Relaxed structures: SnSiO4

A uniaxial stress strained SnSiO4 along [010]. Positive strain is tensile. Indices refer to the conventional cell of the ordered crystal (P2). The atoms and the rest of the lattice relaxed, so that the only stress is the imposed one.

SnSiO4 (P2), relaxed in r2SCAN (VASP):
{"group": "P2", "cell": {"a": 5.741, "b": 5.263, "c": 8.394, "beta": 97.97}, "sites": [["O", "2e", 0.0295, 0.8897, 0.7911], ["O", "2e", 0.1147, 0.4548, 0.6694], ["O", "2e", 0.2152, 0.2967, 0.0042], ["O", "2e", 0.2822, 0.8872, 0.5424], ["O", "2e", 0.3886, 0.2348, 0.3456], ["O", "2e", 0.472, 0.7247, 0.8177], ["Si", "1d", 0.5, 0.0665, 0.5], ["Si", "2e", 0.2201, 0.7401, 0.7003], ["Sn", "1c", 0.5, 0.4993, 0], ["Sn", "2e", 0.077, 0.2391, 0.2107]]}

SnSiO4 (P2), -2% uniaxial strain along [010], relaxed in r2SCAN (VASP):
{"group": "P2", "cell": {"a": 5.774, "b": 5.158, "c": 8.413, "beta": 98.0}, "sites": [["O", "2e", 0.0251, 0.882, 0.7885], ["O", "2e", 0.123, 0.4451, 0.6683], ["O", "2e", 0.2142, 0.2958, 0.0045], ["O", "2e", 0.2837, 0.889, 0.5425], ["O", "2e", 0.3874, 0.2435, 0.3461], ["O", "2e", 0.4704, 0.7311, 0.8194], ["Si", "1d", 0.5, 0.0722, 0.5], ["Si", "2e", 0.222, 0.7385, 0.6997], ["Sn", "1c", 0.5, 0.4982, 0], ["Sn", "2e", 0.078, 0.2396, 0.2111]]}

SnSiO4 (P2), -2% uniaxial strain along [010], relaxed in PBEsol (VASP):
{"group": "P2", "cell": {"a": 5.776, "b": 5.165, "c": 8.42, "beta": 98.08}, "sites": [["O", "2e", 0.0224, 0.88, 0.7896], ["O", "2e", 0.1237, 0.4434, 0.6674], ["O", "2e", 0.2142, 0.2943, 0.0038], ["O", "2e", 0.2818, 0.8897, 0.5417], ["O", "2e", 0.3885, 0.2458, 0.3452], ["O", "2e", 0.4726, 0.7327, 0.8194], ["Si", "1d", 0.5, 0.0729, 0.5], ["Si", "2e", 0.2214, 0.7387, 0.7002], ["Sn", "1c", 0.5, 0.4991, 0], ["Sn", "2e", 0.0775, 0.2394, 0.2109]]}

SnSiO4 (P2), -1% uniaxial strain along [010], relaxed in r2SCAN (VASP):
{"group": "P2", "cell": {"a": 5.758, "b": 5.21, "c": 8.403, "beta": 97.97}, "sites": [["O", "2e", 0.0272, 0.8859, 0.7898], ["O", "2e", 0.119, 0.4499, 0.6688], ["O", "2e", 0.2147, 0.2962, 0.0044], ["O", "2e", 0.283, 0.8882, 0.5425], ["O", "2e", 0.388, 0.2392, 0.3459], ["O", "2e", 0.4712, 0.7279, 0.8186], ["Si", "1d", 0.5, 0.0694, 0.5], ["Si", "2e", 0.221, 0.7393, 0.7], ["Sn", "1c", 0.5, 0.4987, 0], ["Sn", "2e", 0.0775, 0.2393, 0.211]]}

SnSiO4 (P2), -1% uniaxial strain along [010], relaxed in PBEsol (VASP):
{"group": "P2", "cell": {"a": 5.76, "b": 5.218, "c": 8.408, "beta": 98.1}, "sites": [["O", "2e", 0.0245, 0.8837, 0.7909], ["O", "2e", 0.1197, 0.4483, 0.6677], ["O", "2e", 0.2146, 0.2946, 0.0034], ["O", "2e", 0.2811, 0.8891, 0.5417], ["O", "2e", 0.3889, 0.2416, 0.3449], ["O", "2e", 0.4735, 0.7294, 0.8186], ["Si", "1d", 0.5, 0.0702, 0.5], ["Si", "2e", 0.2205, 0.7394, 0.7005], ["Sn", "1c", 0.5, 0.4993, 0], ["Sn", "2e", 0.0766, 0.2391, 0.2106]]}

SnSiO4 (P2), +1% uniaxial strain along [010], relaxed in r2SCAN (VASP):
{"group": "P2", "cell": {"a": 5.725, "b": 5.316, "c": 8.387, "beta": 97.98}, "sites": [["O", "2e", 0.0317, 0.8936, 0.7922], ["O", "2e", 0.1102, 0.4597, 0.6702], ["O", "2e", 0.2156, 0.2972, 0.0041], ["O", "2e", 0.2815, 0.8859, 0.5423], ["O", "2e", 0.389, 0.2305, 0.3455], ["O", "2e", 0.4727, 0.7217, 0.817], ["Si", "1d", 0.5, 0.0634, 0.5], ["Si", "2e", 0.219, 0.7409, 0.7007], ["Sn", "1c", 0.5, 0.4998, 0], ["Sn", "2e", 0.0765, 0.239, 0.2105]]}

SnSiO4 (P2), +1% uniaxial strain along [010], relaxed in PBEsol (VASP):
{"group": "P2", "cell": {"a": 5.729, "b": 5.324, "c": 8.395, "beta": 98.12}, "sites": [["O", "2e", 0.0289, 0.8916, 0.7933], ["O", "2e", 0.111, 0.458, 0.669], ["O", "2e", 0.2155, 0.2956, 0.0032], ["O", "2e", 0.2799, 0.8866, 0.5417], ["O", "2e", 0.3897, 0.233, 0.3447], ["O", "2e", 0.4748, 0.7231, 0.8172], ["Si", "1d", 0.5, 0.0642, 0.5], ["Si", "2e", 0.2185, 0.741, 0.7012], ["Sn", "1c", 0.5, 0.5002, 0], ["Sn", "2e", 0.0757, 0.2389, 0.2103]]}

SnSiO4 (P2), +2% uniaxial strain along [010], relaxed in r2SCAN (VASP):
{"group": "P2", "cell": {"a": 5.708, "b": 5.368, "c": 8.38, "beta": 98.01}, "sites": [["O", "2e", 0.0341, 0.8975, 0.7933], ["O", "2e", 0.1056, 0.4645, 0.671], ["O", "2e", 0.2161, 0.2976, 0.004], ["O", "2e", 0.2808, 0.8845, 0.5422], ["O", "2e", 0.3895, 0.2261, 0.3453], ["O", "2e", 0.4732, 0.7187, 0.8163], ["Si", "1d", 0.5, 0.0602, 0.5], ["Si", "2e", 0.2179, 0.7417, 0.7011], ["Sn", "1c", 0.5, 0.5003, 0], ["Sn", "2e", 0.076, 0.239, 0.2103]]}

SnSiO4 (P2), +2% uniaxial strain along [010], relaxed in PBEsol (VASP):
{"group": "P2", "cell": {"a": 5.712, "b": 5.376, "c": 8.387, "beta": 98.13}, "sites": [["O", "2e", 0.0312, 0.8955, 0.7945], ["O", "2e", 0.1063, 0.4629, 0.6698], ["O", "2e", 0.216, 0.296, 0.0031], ["O", "2e", 0.2791, 0.8855, 0.5417], ["O", "2e", 0.3902, 0.2285, 0.3444], ["O", "2e", 0.4753, 0.72, 0.8165], ["Si", "1d", 0.5, 0.0611, 0.5], ["Si", "2e", 0.2174, 0.7419, 0.7016], ["Sn", "1c", 0.5, 0.5006, 0], ["Sn", "2e", 0.0752, 0.2389, 0.2101]]}

SnSiO4 (P2), +2% uniaxial strain along [010], other dimensions held, relaxed in r2SCAN (VASP):
{"group": "P2", "cell": {"a": 5.741, "b": 5.368, "c": 8.394, "beta": 97.97}, "sites": [["O", "2e", 0.0347, 0.8993, 0.7926], ["O", "2e", 0.1046, 0.4654, 0.6714], ["O", "2e", 0.2155, 0.2986, 0.0047], ["O", "2e", 0.2824, 0.8837, 0.5431], ["O", "2e", 0.3887, 0.2252, 0.3459], ["O", "2e", 0.4708, 0.7175, 0.8172], ["Si", "1d", 0.5, 0.0592, 0.5], ["Si", "2e", 0.2178, 0.742, 0.7016], ["Sn", "1c", 0.5, 0.4978, 0], ["Sn", "2e", 0.0772, 0.2398, 0.2109]]}

SnSiO4 (P2), +2% uniaxial strain along [010], other dimensions held, relaxed in PBEsol (VASP):
{"group": "P2", "cell": {"a": 5.744, "b": 5.376, "c": 8.4, "beta": 98.09}, "sites": [["O", "2e", 0.0316, 0.897, 0.7937], ["O", "2e", 0.1055, 0.4636, 0.6701], ["O", "2e", 0.2153, 0.2969, 0.0038], ["O", "2e", 0.2807, 0.8848, 0.5426], ["O", "2e", 0.3893, 0.2277, 0.3449], ["O", "2e", 0.473, 0.7189, 0.8173], ["Si", "1d", 0.5, 0.0603, 0.5], ["Si", "2e", 0.2173, 0.7421, 0.7021], ["Sn", "1c", 0.5, 0.4981, 0], ["Sn", "2e", 0.0761, 0.2397, 0.2106]]}
